Zn3Cd5S4Se2Te2 (Cm)

This crystal was built from Cd4S2SeTe (Pm; itself made from Cd2SSe by substitution) by replacing 37.5% of the Cd by Zn in an ordered pattern.

The geometry is from r2SCAN (VASP, 450 eV cutoff) under symmetry constraints. Single-point runs followed with the hybrid HSE06@PBE (GPAW).

Computing times, on virtual CPUs of a shared Intel Xeon server
Method | k-points | One run
r2SCAN (VASP) | 4×4×4 | not given
mBJ (VASP) | 4×4×4 | not given
HSE06@PBE (GPAW) | 2×2×2 | 3.7 min on 4 CPUs
One run is the wall time to compute the 16-atom cell from scratch, at fixed geometry with those k-points, plus any analysis of its bands, orbitals and charges, which differs between methods.

Spin-orbit coupling is left out of the properties listed below, though the crystal holds Te. The formation energy's elemental references include the S8 molecule.

data_Zn3Cd5S4Se2Te2
_symmetry_space_group_name_H-M 'Cm'
_symmetry_Int_Tables_number 8
_cell_length_a 13.74
_cell_length_b 8.343
_cell_length_c 9.975
_cell_angle_alpha 90
_cell_angle_beta 132.93
_cell_angle_gamma 90
loop_
_atom_site_label
_atom_site_fract_x
_atom_site_fract_y
_atom_site_fract_z
S1 0.0553 0.2364 0.9981
S2 0.8222 0 0.513
S3 0.3211 0 0.4932
Se1 0.4797 0.2526 0.3488
Cd1 0.2471 0.2504 0.0129
Cd2 0.1703 0.2488 0.3391
Zn1 0.9812 0 0.4902
Zn2 0.4881 0 0.4873
Zn3 0.9309 0 0.832
Cd3 0.432 0 0.8285
Te1 0.2207 0 0.8113
Te2 0.7285 0 0.8134

At 0 K, the machine-learned potential PET-MAD-S 1.6 finds no imaginary vibration at the zone centre. Its r2SCAN energy of mixing from Cd4S2SeTe and Zn4S2SeTe in the Pm structure is +9 meV/atom.

Property | Method and value
Band gap (eV) | r2SCAN gives 0.72, HSE06@PBE gives 1.02
Formation energy (eV/atom) | r2SCAN gives −0.721
Volume per atom (Å³) | r2SCAN gives 26.16
Harmonic-mean electron mass (m_e) | r2SCAN gives 0.135

In r2SCAN the gap is direct in this ordered cell; the valence edge is mainly Te p; the conduction edge is mainly Cd s and S s. LDA in the program GPAW disagrees on the band gap, giving 0.06 eV. mBJ in the program VASP disagrees on the band gap, giving 1.54 eV.